Computed properties of WGa3 (Pmm2)

This crystal was derived from WAl3 (Pmm2) by replacing Al by Ga.

The geometry is from r2SCAN (our DFT code, 500 eV cutoff) under symmetry constraints. Values from PBEsol (our DFT code) follow a separate relaxation.

Computing times, on virtual CPUs of a shared Intel Xeon server
Method | k-points | One run
r2SCAN (our DFT code) | 14×9×8 | 2.6 min on 1 CPU
r2SCAN (VASP) | 14×9×8 | not given
PBEsol (our DFT code) | 14×9×8 | 1.7 min on 1 CPU
r2SCAN+D3(BJ)-ATM (our DFT code) | 14×9×8 | 94 s on 1 CPU
HSE06 (our DFT code) | 11×7×7 | 1.7 min on 4 CPUs
One run is the wall time to compute the 4-atom cell from scratch, at fixed geometry with those k-points, plus any analysis of its bands, orbitals and charges, which differs between methods.

The plasma energy is the unscreened one, from the bands' slopes on the Fermi surface, which was sampled on a fine grid of its own, and not on the k-mesh. It is not the plasmon's energy, which is shifted by transitions between bands. Among metals that have been measured, Drude fits to optical data mostly come within 10% of such values for simple and noble metals. They are up to about 40% lower for transition metals and their compounds, and lower still for strongly correlated ones. The mean over directions is a root mean square. Spin-orbit coupling can matter with W: in tests on metals with 5d elements, it lowered the plasma energy by 5% typically and 17% at most. The product ρλ of resistivity and mean free path follows from the Fermi surface alone, which was sampled on a fine grid of its own, and not on the k-mesh. It assumes one mean free path λ for all electrons, and gives neither ρ nor λ by itself. The smaller it is, the less resistivity a thin film's or wire's surfaces add. As a guide to real films it is rough: among metals that have been measured, fits to resistivity against thickness match it for some, and are larger for most, at times tenfold. The mean over directions is a harmonic one. Spin-orbit coupling can matter with W: in tests on W and Pt, it raised ρλ by 10 to 25%.

Orthorhombic, Pmm2 (No. 25), with a = 2.775 Å, b = 4.670 Å, c = 4.763 Å
Ga 1b (0, 1/2, 0.310), 1c (1/2, 0, 0.498), 1d (1/2, 1/2, 0.814)
W 1a (0, 0, 0.005)

At 0 K, the machine-learned potential MACE-MPA-0 finds a vibration that is very soft or unstable. In r2SCAN it is unstable against its elements.

Formation energy (eV/atom): r2SCAN gives 0.154, PBEsol gives 0.086
Volume per atom (Å³): r2SCAN gives 15.43, PBEsol gives 15.29
Drude plasma energy (mean over directions), in eV: r2SCAN gives 4.83, PBEsol gives 4.91
Resistivity times mean free path, ρλ (mean over directions), in 10⁻¹⁶ Ω m²: r2SCAN gives 14.7, PBEsol gives 13.3

It has no band gap in r2SCAN, and the states at the Fermi level are mainly W d and Ga p. It has none in HSE06 either. Local-orbital PBEsol in the program CP2K has no result, as it failed a test of convergence.